Relaxed structures: In3Al2GaN5As

A uniaxial stress strained In3Al2GaN5As along [010]. Positive strain is tensile. Indices refer to the conventional cell of the ordered crystal (Cm). The atoms and the rest of the lattice relaxed, so that the only stress is the imposed one.

In3Al2GaN5As (Cm), -0.5% uniaxial strain along [010], relaxed in r2SCAN (VASP):
{"group": "Cm", "cell": {"a": 13.073, "b": 3.387, "c": 8.33, "beta": 106.95}, "sites": [["Al", "2a", 0.0496, 0, 0.6145], ["Al", "2a", 0.3816, 0, 0.2826], ["As", "2a", 0.1108, 0.5, 0.0669], ["Ga", "2a", 0.24, 0.5, 0.9258], ["In", "2a", 0.1034, 0, 0.2785], ["In", "2a", 0.2794, 0.5, 0.5505], ["In", "2a", 0.4335, 0, 0.8688], ["N", "2a", 0.142, 0.5, 0.6731], ["N", "2a", 0.2745, 0, 0.3956], ["N", "2a", 0.322, 0, 0.0191], ["N", "2a", 0.4375, 0.5, 0.7156], ["N", "2a", 0.4656, 0.5, 0.369]]}

In3Al2GaN5As (Cm), -0.5% uniaxial strain along [010], relaxed in PBEsol (VASP):
{"group": "Cm", "cell": {"a": 13.054, "b": 3.377, "c": 8.325, "beta": 107.14}, "sites": [["Al", "2a", 0.05, 0, 0.6152], ["Al", "2a", 0.3807, 0, 0.2816], ["As", "2a", 0.1128, 0.5, 0.068], ["Ga", "2a", 0.2407, 0.5, 0.9233], ["In", "2a", 0.1021, 0, 0.2791], ["In", "2a", 0.2791, 0.5, 0.5508], ["In", "2a", 0.4345, 0, 0.8699], ["N", "2a", 0.1426, 0.5, 0.6737], ["N", "2a", 0.2735, 0, 0.3957], ["N", "2a", 0.3219, 0, 0.0174], ["N", "2a", 0.4374, 0.5, 0.7162], ["N", "2a", 0.4647, 0.5, 0.3691]]}

In3Al2GaN5As (Cm), -1% uniaxial strain along [010], relaxed in r2SCAN (VASP):
{"group": "Cm", "cell": {"a": 13.088, "b": 3.37, "c": 8.34, "beta": 106.89}, "sites": [["Al", "2a", 0.0497, 0, 0.6146], ["Al", "2a", 0.3818, 0, 0.2829], ["As", "2a", 0.1105, 0.5, 0.0662], ["Ga", "2a", 0.2398, 0.5, 0.926], ["In", "2a", 0.1036, 0, 0.2788], ["In", "2a", 0.2794, 0.5, 0.5509], ["In", "2a", 0.4334, 0, 0.8691], ["N", "2a", 0.1421, 0.5, 0.6732], ["N", "2a", 0.2744, 0, 0.395], ["N", "2a", 0.3221, 0, 0.0193], ["N", "2a", 0.4374, 0.5, 0.715], ["N", "2a", 0.4658, 0.5, 0.3691]]}

In3Al2GaN5As (Cm), -1% uniaxial strain along [010], relaxed in PBEsol (VASP):
{"group": "Cm", "cell": {"a": 13.072, "b": 3.36, "c": 8.333, "beta": 107.08}, "sites": [["Al", "2a", 0.0501, 0, 0.6153], ["Al", "2a", 0.381, 0, 0.2818], ["As", "2a", 0.1123, 0.5, 0.0671], ["Ga", "2a", 0.2405, 0.5, 0.9235], ["In", "2a", 0.1024, 0, 0.2796], ["In", "2a", 0.2791, 0.5, 0.5512], ["In", "2a", 0.4342, 0, 0.8701], ["N", "2a", 0.1428, 0.5, 0.6739], ["N", "2a", 0.2734, 0, 0.395], ["N", "2a", 0.3219, 0, 0.0178], ["N", "2a", 0.4373, 0.5, 0.7156], ["N", "2a", 0.465, 0.5, 0.3693]]}

In3Al2GaN5As (Cm), -1.5% uniaxial strain along [010], relaxed in r2SCAN (VASP):
{"group": "Cm", "cell": {"a": 13.104, "b": 3.353, "c": 8.349, "beta": 106.83}, "sites": [["Al", "2a", 0.0498, 0, 0.6146], ["Al", "2a", 0.3819, 0, 0.283], ["As", "2a", 0.1101, 0.5, 0.0655], ["Ga", "2a", 0.2396, 0.5, 0.9261], ["In", "2a", 0.1038, 0, 0.2792], ["In", "2a", 0.2795, 0.5, 0.5513], ["In", "2a", 0.4333, 0, 0.8694], ["N", "2a", 0.1422, 0.5, 0.6733], ["N", "2a", 0.2742, 0, 0.3943], ["N", "2a", 0.3222, 0, 0.0194], ["N", "2a", 0.4373, 0.5, 0.7145], ["N", "2a", 0.466, 0.5, 0.3693]]}

In3Al2GaN5As (Cm), -1.5% uniaxial strain along [010], relaxed in PBEsol (VASP):
{"group": "Cm", "cell": {"a": 13.092, "b": 3.343, "c": 8.341, "beta": 107.03}, "sites": [["Al", "2a", 0.0501, 0, 0.6153], ["Al", "2a", 0.3811, 0, 0.2818], ["As", "2a", 0.1119, 0.5, 0.0662], ["Ga", "2a", 0.2403, 0.5, 0.9236], ["In", "2a", 0.1027, 0, 0.2801], ["In", "2a", 0.2792, 0.5, 0.5515], ["In", "2a", 0.434, 0, 0.8704], ["N", "2a", 0.1429, 0.5, 0.6741], ["N", "2a", 0.2733, 0, 0.3942], ["N", "2a", 0.322, 0, 0.0182], ["N", "2a", 0.4372, 0.5, 0.7151], ["N", "2a", 0.4653, 0.5, 0.3695]]}

In3Al2GaN5As (Cm), -1.5% uniaxial strain along [010], other dimensions held, relaxed in r2SCAN (VASP):
{"group": "Cm", "cell": {"a": 13.057, "b": 3.353, "c": 8.321, "beta": 107.01}, "sites": [["Al", "2a", 0.0498, 0, 0.6146], ["Al", "2a", 0.3815, 0, 0.2825], ["As", "2a", 0.1109, 0.5, 0.0661], ["Ga", "2a", 0.2399, 0.5, 0.9257], ["In", "2a", 0.1032, 0, 0.2789], ["In", "2a", 0.2793, 0.5, 0.5511], ["In", "2a", 0.4335, 0, 0.8695], ["N", "2a", 0.1423, 0.5, 0.6733], ["N", "2a", 0.2742, 0, 0.3945], ["N", "2a", 0.3223, 0, 0.0196], ["N", "2a", 0.4376, 0.5, 0.7149], ["N", "2a", 0.4656, 0.5, 0.3692]]}

In3Al2GaN5As (Cm), -1.5% uniaxial strain along [010], other dimensions held, relaxed in PBEsol (VASP):
{"group": "Cm", "cell": {"a": 13.037, "b": 3.343, "c": 8.315, "beta": 107.22}, "sites": [["Al", "2a", 0.0501, 0, 0.6152], ["Al", "2a", 0.3805, 0, 0.2812], ["As", "2a", 0.1131, 0.5, 0.0673], ["Ga", "2a", 0.2407, 0.5, 0.9229], ["In", "2a", 0.1018, 0, 0.2797], ["In", "2a", 0.279, 0.5, 0.5514], ["In", "2a", 0.4345, 0, 0.8707], ["N", "2a", 0.1429, 0.5, 0.6739], ["N", "2a", 0.2731, 0, 0.3945], ["N", "2a", 0.3222, 0, 0.0181], ["N", "2a", 0.4375, 0.5, 0.7156], ["N", "2a", 0.4646, 0.5, 0.3693]]}
